Computed properties of CrW3 (Immm)

This crystal was built from VW3 (Immm) by replacing V by Cr.

How was it computed?
r2SCAN: meta-GGA DFT (VASP), gave the structure
PBEsol: plane-wave DFT (GPAW), relaxed for itself
RPA@r2SCAN: random-phase approximation (VASP), at the r2SCAN geometry
SevenNet-0: machine-learned potential, relaxed for itself

Computing times, on virtual CPUs of a shared Intel Xeon server
Method | k-points | One run
r2SCAN (VASP) | 11×11×11 | not given
r2SCAN (GPAW) | 11×11×11 | 4.7 min on 8 CPUs
PBEsol (GPAW) | 11×11×11 | 3.4 min on 4 CPUs
OFR2 (VASP) | 11×11×11 | not given
rSCAN (VASP) | 11×11×11 | not given
RPA@r2SCAN (VASP) | n/a | not given
SevenNet-0 | n/a | under 1 s on 1 CPU
PBEsol+DMFT (w2dynamics) | 12×12×12 | not given
One run is the wall time to compute the 4-atom cell from scratch, at fixed geometry with those k-points, plus any analysis of its bands, orbitals and charges, which differs between methods. The RPA's time for a cell covers about twenty starts of its program, on the primitive cell and several k-meshes, which count as one run. DMFT's k-points and times are for primitive cells, which can have fewer atoms, and one run covers its bands and all the iterations of its loop.

The properties listed below are for a state with no moment on Cr. The RPA's numerical error is about 5 meV per atom in a crystal with a clear gap and 15 in one without, or at times three times that, so it doesn't resolve smaller differences. Its formation energies count from magnetic elements whose own energies can be 0.1 to 0.2 eV per atom off. The density of states is a broadened average over interpolated bands, and can be 20% or more from the value at the Fermi level itself.

Where are the atoms?
{"space_group": "Immm (No. 71)", "abc_angstrom": [3.108, 4.4, 8.725], "angles": [90, 90, 90], "sites": [["Cr", "2a", 0, 0, 0], ["W", "2c", 0, 0, 0.5], ["W", "4j", 0.5, 0, 0.2466]]}

What does the calculation predict?
Property | Method and value
Formation energy (eV/atom) | r2SCAN gives 0.137, RPA@r2SCAN gives 0.075, SevenNet-0 gives −0.077
Volume per atom (Å³) | r2SCAN gives 14.91, PBEsol gives 14.68, SevenNet-0 gives 15.21
Bulk modulus (GPa) | SevenNet-0 gives 293
Density of states within 0.4 eV of E_F (states/eV per atom) | r2SCAN gives 0.51, PBEsol gives 0.60

It has no band gap in r2SCAN, and the states at the Fermi level are mainly W d and Cr d. Dynamical mean-field theory (PBEsol+DMFT in w2dynamics; U = 4.5 eV and J = 0.7 eV on Cr d) describes the paramagnet at 600 K. Such results depend on U and J. The paramagnet is a Fermi liquid. It has a mass enhancement of 1.1 and no large unscreened d moment.

What is known of its stability?
At 0 K, SevenNet-0 finds no imaginary vibration in a supercell of 64 atoms. In r2SCAN it is unstable against its elements.